Relaxed structures: In2Ga2PAs3

In In2Ga2PAs3, one In atom in 8 (next to 3 As and 1 P) was replaced by Sn or Hg. All runs used one cell of 32 atoms, in which the atoms and the lattice relaxed.

In2Ga2PAs3 (R3m), relaxed in PBE:
{"group": "R3m", "cell": {"a": 4.182, "c": 41.036}, "sites": [["As", "3a", 0, 0, 0.2466], ["As", "3a", 0, 0, 0.5], ["As", "3a", 0, 0, 0.7538], ["Ga", "3a", 0, 0, 0.5608], ["Ga", "3a", 0, 0, 0.8143], ["In", "3a", 0, 0, 0.0627], ["In", "3a", 0, 0, 0.3118], ["P", "3a", 0, 0, 0]]}

In2Ga2PAs3 (R3m), relaxed in r2SCAN+D3(BJ):
{"group": "R3m", "cell": {"a": 4.108, "c": 40.358}, "sites": [["As", "3a", 0, 0, 0.2464], ["As", "3a", 0, 0, 0.5], ["As", "3a", 0, 0, 0.7541], ["Ga", "3a", 0, 0, 0.5606], ["Ga", "3a", 0, 0, 0.8144], ["In", "3a", 0, 0, 0.0629], ["In", "3a", 0, 0, 0.3116], ["P", "3a", 0, 0, 0.0001]]}

Sn substituting for In (next to 3 As and 1 P) in In2Ga2PAs3 (R3m), 1 in 8, relaxed in r2SCAN:
{"group": "R3m", "cell": {"a": 8.289, "c": 40.651}, "sites": [["As", "3a", 0, 0, 0.246], ["As", "3a", 0, 0, 0.4997], ["As", "3a", 0, 0, 0.7545], ["As", "9b", 0.0004, 0.5002, 0.5001], ["As", "9b", 0.1668, 0.3335, 0.5794], ["As", "9b", 0.1681, 0.3362, 0.0877], ["Ga", "3a", 0, 0, 0.5606], ["Ga", "3a", 0, 0, 0.8152], ["Ga", "9b", 0.0002, 0.5001, 0.5609], ["Ga", "9b", 0.0013, 0.5007, 0.8156], ["In", "3a", 0, 0, 0.311], ["In", "9b", 0.0015, 0.5008, 0.311], ["In", "9b", 0.1686, 0.3373, 0.3954], ["P", "3a", 0, 0, 0.0002], ["P", "9b", 0.0003, 0.5002, 0.9997], ["Sn", "3a", 0, 0, 0.0633]]}

Sn substituting for In (next to 3 As and 1 P) in In2Ga2PAs3 (R3m), 1 in 8, relaxed in PBE:
{"group": "R3m", "cell": {"a": 8.392, "c": 41.117}, "sites": [["As", "3a", 0, 0, 0.2457], ["As", "3a", 0, 0, 0.5004], ["As", "3a", 0, 0, 0.7538], ["As", "9b", 0.0004, 0.5002, 0.7538], ["As", "9b", 0.0033, 0.5017, 0.2459], ["As", "9b", 0.1669, 0.3338, 0.8332], ["Ga", "3a", 0, 0, 0.1849], ["Ga", "3a", 0, 0, 0.4392], ["Ga", "9b", 0.1668, 0.3335, 0.7723], ["Ga", "9b", 0.1674, 0.3349, 0.5178], ["In", "3a", 0, 0, 0.6889], ["In", "9b", 0.0044, 0.5022, 0.9382], ["In", "9b", 0.1675, 0.335, 0.0221], ["P", "3a", 0, 0, 0.9997], ["P", "9b", 0.1669, 0.3338, 0.3338], ["Sn", "3a", 0, 0, 0.9368]]}

Sn substituting for In (next to 3 As and 1 P) in In2Ga2PAs3 (R3m), 1 in 8, relaxed in r2SCAN+D3(BJ):
{"group": "R3m", "cell": {"a": 8.247, "c": 40.457}, "sites": [["As", "3a", 0, 0, 0.2454], ["As", "3a", 0, 0, 0.5003], ["As", "3a", 0, 0, 0.754], ["As", "9b", 0.0002, 0.5001, 0.754], ["As", "9b", 0.0031, 0.5015, 0.2455], ["As", "9b", 0.1668, 0.3337, 0.8332], ["Ga", "3a", 0, 0, 0.1847], ["Ga", "3a", 0, 0, 0.4394], ["Ga", "9b", 0.1668, 0.3336, 0.7724], ["Ga", "9b", 0.1673, 0.3345, 0.5176], ["In", "3a", 0, 0, 0.6891], ["In", "9b", 0.0039, 0.502, 0.9379], ["In", "9b", 0.1674, 0.3347, 0.0224], ["P", "3a", 0, 0, 0.9999], ["P", "9b", 0.1668, 0.3337, 0.3337], ["Sn", "3a", 0, 0, 0.9367]]}

Hg substituting for In (next to 3 As and 1 P) in In2Ga2PAs3 (R3m), 1 in 8, spin-polarized, relaxed in r2SCAN:
{"group": "R3m", "cell": {"a": 8.217, "c": 40.793}, "sites": [["As", "3a", 0, 0, 0.2455], ["As", "3a", 0, 0, 0.4998], ["As", "3a", 0, 0, 0.7532], ["As", "9b", 0.0002, 0.5001, 0.4996], ["As", "9b", 0.1673, 0.3347, 0.0869], ["As", "9b", 0.1697, 0.3394, 0.5787], ["Ga", "3a", 0, 0, 0.1854], ["Ga", "3a", 0, 0, 0.4398], ["Ga", "9b", 0.0001, 0.5001, 0.1857], ["Ga", "9b", 0.1667, 0.3334, 0.7725], ["Hg", "3a", 0, 0, 0.9414], ["In", "3a", 0, 0, 0.6882], ["In", "9b", 0.1672, 0.3344, 0.0221], ["In", "9b", 0.1678, 0.3355, 0.2702], ["P", "3a", 0, 0, 0.0017], ["P", "9b", 0.0003, 0.5001, 0.9993]]}

Hg substituting for In (next to 3 As and 1 P) in In2Ga2PAs3 (R3m), 1 in 8, spin-polarized, relaxed in PBE:
{"group": "R3m", "cell": {"a": 8.324, "c": 41.294}, "sites": [["As", "3a", 0, 0, 0.247], ["As", "3a", 0, 0, 0.5003], ["As", "3a", 0, 0, 0.7542], ["As", "9b", 0.0012, 0.5006, 0.2466], ["As", "9b", 0.006, 0.503, 0.7544], ["As", "9b", 0.1668, 0.3335, 0.8338], ["Ga", "3a", 0, 0, 0.5605], ["Ga", "3a", 0, 0, 0.8145], ["Ga", "9b", 0.0001, 0.5001, 0.5609], ["Ga", "9b", 0.1668, 0.3336, 0.1476], ["Hg", "3a", 0, 0, 0.0586], ["In", "3a", 0, 0, 0.312], ["In", "9b", 0.0008, 0.5004, 0.3115], ["In", "9b", 0.0022, 0.5011, 0.0629], ["P", "3a", 0, 0, 0.9984], ["P", "9b", 0.1668, 0.3336, 0.3338]]}

Hg substituting for In (next to 3 As and 1 P) in In2Ga2PAs3 (R3m), 1 in 8, spin-polarized, relaxed in r2SCAN+D3(BJ):
{"group": "R3m", "cell": {"a": 8.175, "c": 40.614}, "sites": [["As", "3a", 0, 0, 0.2468], ["As", "3a", 0, 0, 0.5001], ["As", "3a", 0, 0, 0.7546], ["As", "9b", 0.0014, 0.5007, 0.2464], ["As", "9b", 0.0064, 0.5032, 0.7547], ["As", "9b", 0.1668, 0.3335, 0.8338], ["Ga", "3a", 0, 0, 0.5602], ["Ga", "3a", 0, 0, 0.8146], ["Ga", "9b", 0.0001, 0.5001, 0.5608], ["Ga", "9b", 0.1667, 0.3334, 0.1477], ["Hg", "3a", 0, 0, 0.0585], ["In", "3a", 0, 0, 0.3118], ["In", "9b", 0.0013, 0.5007, 0.3112], ["In", "9b", 0.0023, 0.5012, 0.0632], ["P", "3a", 0, 0, 0.9982], ["P", "9b", 0.1668, 0.3336, 0.334]]}
